Crystal record: CaPtP (I41md)

This crystal was derived from CaNiP (I41md) by replacing Ni by Pt.

We optimised the atoms and lattice with plane-wave r2SCAN in our DFT code, keeping the symmetry. For comparison we relaxed it with the hybrid HSE06 (our DFT code).

Computing times, on virtual CPUs of a shared AMD EPYC server
Method | k-points | One run
r2SCAN (our DFT code) | 10×10×10 | 79 s on 1 CPU
r2SCAN+rVV10 (our DFT code) | 10×10×10 | 61 s on 1 CPU
TM (VASP) | 10×10×10 | not given
HSE06 (our DFT code) | 8×8×8 | 1.7 min on 6 CPUs
One run is the wall time to compute the 6-atom cell from scratch, at fixed geometry with those k-points, plus any analysis of its bands, orbitals and charges, which differs between methods.

The formation energy's elemental references include orthorhombic P. The plasma energy is the unscreened one, from the bands' slopes on the Fermi surface, which was sampled on a fine grid of its own, and not on the k-mesh. It is not the plasmon's energy, which is shifted by transitions between bands. Among metals that have been measured, Drude fits to optical data mostly come within 10% of such values for simple and noble metals. They are up to about 40% lower for transition metals and their compounds, and lower still for strongly correlated ones. The mean over directions is a root mean square. Spin-orbit coupling can matter with Pt: in tests on metals with 5d elements, it lowered the plasma energy by 5% typically and 17% at most. The resistivity is only the part that phonons cause in a perfect, ordered crystal, by the Boltzmann equation with harmonic phonons and no thermal expansion. In tests, half of 74 compounds measured 1.1 to 2 times r2SCAN's value, or 1.2 to 2.1 times PBEsol's, in part from their defects. A quarter measured more, carbides often several times as much, and a few about a third less than was computed. Spin-orbit coupling is left out, and can matter with Pt: in tests with Ta, W, Re, Ir and Pt, leaving it out put the resistivity 4 to 36% low. The mean over directions is the inverse of the mean conductivity, and is near a polycrystal's value. HSE06 tends to make a metal's bands too wide and its moments too large, so a GGA is often nearer to measurement.

{"space_group": "I41md (No. 109)", "abc_angstrom": [4.066, 4.066, 14.171], "angles": [90, 90, 90], "sites": [["P", "4a", 0, 0, 0.4182], ["Ca", "4a", 0, 0, 0.9995], ["Pt", "4a", 0, 0, 0.584]]}

Formation energy (eV/atom): r2SCAN gives −1.275, HSE06 gives −1.230
Volume per atom (Å³): r2SCAN gives 19.53, HSE06 gives 19.52
Resistivity from phonons at 300 K (mean over directions), in μΩ cm: r2SCAN gives 30.4
Drude plasma energy (mean over directions), in eV: r2SCAN gives 4.11

It has no band gap in r2SCAN, and the states at the Fermi level are mainly P p and Pt d. It has none in HSE06 either.

At 0 K, r2SCAN finds no imaginary vibration in a supercell of 384 atoms.